Relaxed structures: NbRhNi4

In NbRhNi4, one Rh atom in 4 was replaced by Fe, Co or Pd. All runs used one cell of 24 atoms, in which the atoms and the lattice relaxed.

NbRhNi4 (F-43m), relaxed in BEEF-vdW (VASP):
{"group": "F-43m", "cell": {"a": 6.687}, "sites": [["Nb", "4a", 0, 0, 0], ["Ni", "16e", 0.1245, 0.1245, 0.3755], ["Rh", "4d", 0.25, 0.25, 0.75]]}

Fe substituting for Rh in NbRhNi4 (F-43m), 1 in 4, spin-polarized, relaxed in r2SCAN (VASP) (doubtful: the cells may be in different spin or electronic states, so their differences needn't come from the stated change):
{"group": "P-43m", "cell": {"a": 6.607}, "sites": [["Fe", "1b", 0.5, 0.5, 0.5], ["Nb", "4e", 0.2438, 0.2438, 0.7562], ["Ni", "4e", 0.1263, 0.1263, 0.1263], ["Ni", "12i", 0.1291, 0.3763, 0.3763], ["Rh", "3d", 0, 0, 0.5]]}

Fe substituting for Rh in NbRhNi4 (F-43m), 1 in 4, spin-polarized, relaxed in PBEsol (VASP):
{"group": "P-43m", "cell": {"a": 6.567}, "sites": [["Fe", "1b", 0.5, 0.5, 0.5], ["Nb", "4e", 0.2457, 0.2457, 0.7543], ["Ni", "4e", 0.1261, 0.1261, 0.1261], ["Ni", "12i", 0.1283, 0.3762, 0.3762], ["Rh", "3d", 0, 0, 0.5]]}

Fe substituting for Rh in NbRhNi4 (F-43m), 1 in 4, spin-polarized, relaxed in BEEF-vdW (VASP) (doubtful):
{"group": "P-43m", "cell": {"a": 6.687}, "sites": [["Fe", "1b", 0.5, 0.5, 0.5], ["Nb", "4e", 0.2453, 0.2453, 0.7547], ["Ni", "4e", 0.1261, 0.1261, 0.1261], ["Ni", "12i", 0.1284, 0.3764, 0.3764], ["Rh", "3d", 0, 0, 0.5]]}

Co substituting for Rh in NbRhNi4 (F-43m), 1 in 4, spin-polarized, relaxed in r2SCAN (VASP) (doubtful: the cells may be in different spin or electronic states, so their differences needn't come from the stated change):
{"group": "P-43m", "cell": {"a": 6.598}, "sites": [["Co", "1b", 0.5, 0.5, 0.5], ["Nb", "4e", 0.2488, 0.2488, 0.7512], ["Ni", "4e", 0.126, 0.126, 0.126], ["Ni", "12i", 0.1276, 0.3752, 0.3752], ["Rh", "3d", 0, 0, 0.5]]}

Co substituting for Rh in NbRhNi4 (F-43m), 1 in 4, spin-polarized, relaxed in PBEsol (VASP):
{"group": "P-43m", "cell": {"a": 6.557}, "sites": [["Co", "1b", 0.5, 0.5, 0.5], ["Nb", "4e", 0.2498, 0.2498, 0.7502], ["Ni", "4e", 0.1259, 0.1259, 0.1259], ["Ni", "12i", 0.1276, 0.3756, 0.3756], ["Rh", "3d", 0, 0, 0.5]]}

Co substituting for Rh in NbRhNi4 (F-43m), 1 in 4, spin-polarized, relaxed in BEEF-vdW (VASP) (doubtful):
{"group": "P-43m", "cell": {"a": 6.678}, "sites": [["Co", "1b", 0.5, 0.5, 0.5], ["Nb", "4e", 0.2491, 0.2491, 0.7509], ["Ni", "4e", 0.1259, 0.1259, 0.1259], ["Ni", "12i", 0.1276, 0.3757, 0.3757], ["Rh", "3d", 0, 0, 0.5]]}

Pd substituting for Rh in NbRhNi4 (F-43m), 1 in 4, relaxed in r2SCAN (VASP):
{"group": "P-43m", "cell": {"a": 6.606}, "sites": [["Nb", "4e", 0.2473, 0.2473, 0.7527], ["Ni", "4e", 0.1257, 0.1257, 0.1257], ["Ni", "12i", 0.125, 0.3743, 0.3743], ["Pd", "1b", 0.5, 0.5, 0.5], ["Rh", "3d", 0, 0, 0.5]]}

Pd substituting for Rh in NbRhNi4 (F-43m), 1 in 4, relaxed in PBEsol (VASP):
{"group": "P-43m", "cell": {"a": 6.577}, "sites": [["Nb", "4e", 0.2476, 0.2476, 0.7524], ["Ni", "4e", 0.1256, 0.1256, 0.1256], ["Ni", "12i", 0.1248, 0.3743, 0.3743], ["Pd", "1b", 0.5, 0.5, 0.5], ["Rh", "3d", 0, 0, 0.5]]}

Pd substituting for Rh in NbRhNi4 (F-43m), 1 in 4, relaxed in BEEF-vdW (VASP):
{"group": "P-43m", "cell": {"a": 6.696}, "sites": [["Nb", "4e", 0.2471, 0.2471, 0.7529], ["Ni", "4e", 0.1256, 0.1256, 0.1256], ["Ni", "12i", 0.1247, 0.3744, 0.3744], ["Pd", "1b", 0.5, 0.5, 0.5], ["Rh", "3d", 0, 0, 0.5]]}
